Ag2PdSn (P21/m)

The starting structure is that of Ag3Sn (Pmmn), with 1/3 of the Ag replaced by Pd in one ordered arrangement.

How was it computed?
PBEsol: plane-wave DFT (GPAW), gave the structure
SevenNet-l3i5: machine-learned potential, relaxed for itself

Computing times, on virtual CPUs of a shared server
Method | k-points | One run
PBEsol (GPAW) | 8×8×6 | 3.7 min on 8 CPUs
SevenNet-l3i5 | n/a | under 1 s on 1 CPU
One run is the wall time to compute the 8-atom cell from scratch, at fixed geometry with those k-points, plus any analysis of its bands, orbitals and charges, which differs between methods.

The density of states is a broadened average over interpolated bands, and can be 20% or more from the value at the Fermi level itself.

Where are the atoms?
{"space_group": "P21/m (No. 11)", "abc_angstrom": [4.874, 4.687, 6.025], "angles": [90, 90.59, 90], "sites": [["Pd", "2e", 0.1899, 0.75, 0.4983], ["Ag", "2e", 0.3118, 0.25, 0.7578], ["Ag", "2e", 0.1819, 0.75, 0.0004], ["Sn", "2e", 0.3037, 0.25, 0.2764]]}

What does the calculation predict?
Method | Formation energy (eV/atom) | Volume per atom (Å³) | Bulk modulus (GPa) | Density of states at E_F (states/eV per atom)
PBEsol | −0.224 | 17.21 | n/a | 0.35
SevenNet-l3i5 | −0.223 | 18.33 | 89 | n/a

It has no band gap in PBEsol.

What is known of its stability?
At 0 K, SevenNet-l3i5 finds no imaginary vibration in a supercell of 64 atoms.